Relaxed structures: MnGaB

In MnGaB, every Ga atom was replaced by Al or Zn. Each began in the structure of MnGaB, and the atoms and the lattice relaxed within its symmetry.

MnGaB (Cmmm), relaxed in PBEsol (our DFT code):
{"group": "Cmmm", "cell": {"a": 2.803, "b": 16.418, "c": 2.788}, "sites": [["B", "4j", 0, 0.2802, 0.5], ["Ga", "4j", 0, 0.4251, 0.5], ["Mn", "4i", 0, 0.1803, 0]]}

MnGaB (Cmmm), relaxed in SG4 (VASP):
{"group": "Cmmm", "cell": {"a": 2.804, "b": 16.435, "c": 2.788}, "sites": [["B", "4j", 0, 0.2802, 0.5], ["Ga", "4j", 0, 0.4251, 0.5], ["Mn", "4i", 0, 0.1803, 0]]}

MnGaB (Cmmm), relaxed in r2SCAN+rVV10 (our DFT code):
{"group": "Cmmm", "cell": {"a": 2.806, "b": 16.364, "c": 2.798}, "sites": [["B", "4j", 0, 0.2803, 0.5], ["Ga", "4j", 0, 0.425, 0.5], ["Mn", "4i", 0, 0.1807, 0]]}

MnGaB (Cmmm), relaxed in HSE06 (our DFT code):
{"group": "Cmmm", "cell": {"a": 2.817, "b": 16.309, "c": 2.8}, "sites": [["B", "4j", 0, 0.2805, 0.5], ["Ga", "4j", 0, 0.4244, 0.5], ["Mn", "4i", 0, 0.1824, 0]]}

MnAlB (Cmmm), relaxed in PBEsol (our DFT code):
{"group": "Cmmm", "cell": {"a": 2.794, "b": 16.674, "c": 2.782}, "sites": [["Al", "4j", 0, 0.4212, 0.5], ["B", "4j", 0, 0.2803, 0.5], ["Mn", "4i", 0, 0.1811, 0]]}

MnAlB (Cmmm), relaxed in SG4 (VASP):
{"group": "Cmmm", "cell": {"a": 2.794, "b": 16.678, "c": 2.782}, "sites": [["Al", "4j", 0, 0.4212, 0.5], ["B", "4j", 0, 0.2803, 0.5], ["Mn", "4i", 0, 0.181, 0]]}

MnAlB (Cmmm), relaxed in r2SCAN+rVV10 (our DFT code):
{"group": "Cmmm", "cell": {"a": 2.795, "b": 16.647, "c": 2.791}, "sites": [["Al", "4j", 0, 0.4211, 0.5], ["B", "4j", 0, 0.2805, 0.5], ["Mn", "4i", 0, 0.1815, 0]]}

MnAlB (Cmmm), relaxed in HSE06 (our DFT code):
{"group": "Cmmm", "cell": {"a": 2.8, "b": 16.492, "c": 2.793}, "sites": [["Al", "4j", 0, 0.4215, 0.5], ["B", "4j", 0, 0.2809, 0.5], ["Mn", "4i", 0, 0.1828, 0]]}

MnZnB (Cmmm), spin-polarized, unstable to distortion according to a learned potential, relaxed in PBEsol (our DFT code):
{"group": "Cmmm", "cell": {"a": 2.792, "b": 16.51, "c": 2.775}, "sites": [["B", "4j", 0, 0.2814, 0.5], ["Mn", "4i", 0, 0.1832, 0], ["Zn", "4j", 0, 0.4238, 0.5]]}

MnZnB (Cmmm), spin-polarized, unstable to distortion according to a learned potential, relaxed in r2SCAN+rVV10 (our DFT code):
{"group": "Cmmm", "cell": {"a": 2.819, "b": 16.568, "c": 2.773}, "sites": [["B", "4j", 0, 0.2813, 0.5], ["Mn", "4i", 0, 0.1806, 0], ["Zn", "4j", 0, 0.4246, 0.5]]}

MnZnB (Cmmm), spin-polarized, unstable to distortion according to a learned potential, relaxed in HSE06 (our DFT code) (doubtful):
{"group": "Cmmm", "cell": {"a": 2.908, "b": 16.894, "c": 3.101}, "sites": [["B", "4j", 0, 0.2768, 0.5], ["Mn", "4i", 0, 0.1793, 0], ["Zn", "4j", 0, 0.4256, 0.5]]}

MnAlB (Cmmm), held on the lattice of MnGaB, relaxed in r2SCAN (our DFT code):
{"group": "Cmmm", "cell": {"a": 2.812, "b": 16.401, "c": 2.805}, "sites": [["Al", "4j", 0, 0.4215, 0.5], ["B", "4j", 0, 0.2806, 0.5], ["Mn", "4i", 0, 0.1813, 0]]}

MnAlB (Cmmm), held on the lattice of MnGaB, relaxed in PBEsol (our DFT code):
{"group": "Cmmm", "cell": {"a": 2.803, "b": 16.417, "c": 2.788}, "sites": [["Al", "4j", 0, 0.4216, 0.5], ["B", "4j", 0, 0.2805, 0.5], ["Mn", "4i", 0, 0.1808, 0]]}

MnAlB (Cmmm), held on the lattice of MnGaB, relaxed in r2SCAN+rVV10 (our DFT code):
{"group": "Cmmm", "cell": {"a": 2.806, "b": 16.364, "c": 2.798}, "sites": [["Al", "4j", 0, 0.4216, 0.5], ["B", "4j", 0, 0.2807, 0.5], ["Mn", "4i", 0, 0.1812, 0]]}

MnAlB (Cmmm), held on the lattice of MnGaB, relaxed in HSE06 (our DFT code):
{"group": "Cmmm", "cell": {"a": 2.817, "b": 16.31, "c": 2.801}, "sites": [["Al", "4j", 0, 0.4218, 0.5], ["B", "4j", 0, 0.281, 0.5], ["Mn", "4i", 0, 0.1826, 0]]}
